Computed properties of PtFeNi4 (Pmmm)

PtFeNi4 was modelled from RuFeIr4 (Pmmm) by replacing Ir by Ni, then replacing Ru by Pt.

How was it computed?
We optimised the atoms and lattice with plane-wave PBEsol in VASP, keeping the symmetry. We then ran r2SCAN (VASP) and MS-PBEl (VASP) on the result. For comparison we relaxed it with the machine-learned potential MACE-MPA-0.

Computing times, on virtual CPUs of a shared Intel Xeon server
Method | k-points | One run
PBEsol (VASP) | 14×10×5 | not given
r2SCAN (VASP) | 14×10×5 | not given
MS-PBEl (VASP) | 14×10×5 | not given
MACE-MPA-0 | n/a | under 1 s on 1 CPU
PBEsol+DMFT (w2dynamics) | 16×12×6 | 11 min on 16 CPUs
One run is the wall time to compute the 6-atom cell from scratch, at fixed geometry with those k-points, plus any analysis of its bands, orbitals and charges, which differs between methods. DMFT's k-points and times are for primitive cells, which can have fewer atoms, and one run covers its bands and all the iterations of its loop.

MS-PBEl is a meta-GGA “made simple”, meant for molecules on metals. The density of states is a broadened average over interpolated bands, and can be 20% or more from the value at the Fermi level itself. Bulk PtFeNi4 was computed with parallel spins. At its relaxed geometry under PBEsol, the lower of two antiparallel starts ends about 20 meV per magnetic atom higher, and no other order was tried.

Where are the atoms?
The crystal is orthorhombic (Pmmm). Its primitive cell in extended XYZ format, in Å:
6
Lattice="2.5713 0 0 0 3.5016 0 0 0 7.5986" pbc="T T T"
Fe 0 0 0
Pt 1.286 1.751 3.799
Ni 0 0 2.437
Ni 0 0 5.161
Ni 1.286 1.751 1.214
Ni 1.286 1.751 6.384

What is known of its stability?
At 0 K, MACE-MPA-0 finds no imaginary vibration in a supercell of 48 atoms.

What does the calculation predict?
Property | Method and value
Formation energy (eV/atom) | PBEsol gives −0.067, MACE-MPA-0 gives −0.086
Spin moment per atom (μB) | PBEsol gives 0.92, r2SCAN gives 1.02, MS-PBEl gives 1.01
Volume per atom (Å³) | PBEsol gives 11.40, MACE-MPA-0 gives 12.02
Bulk modulus (GPa) | MACE-MPA-0 gives 208
Density of states at E_F (states/eV per atom) | PBEsol gives 0.99, r2SCAN gives 0.76, MS-PBEl gives 0.73

It has no band gap in PBEsol, and the states at the Fermi level are mainly Ni d. Dynamical mean-field theory (PBEsol+DMFT in w2dynamics; U = 6.6 eV and J = 0.82 eV on Fe d; U = 8.5 eV and J = 0.93 eV on Ni d) describes the paramagnet at 600 K. Such results depend on U and J. The paramagnet is a bad metal, in which d electrons of Fe scatter too strongly to form quasiparticles, so it has no mass enhancement. It has unscreened d moments of up to 2.5 μB.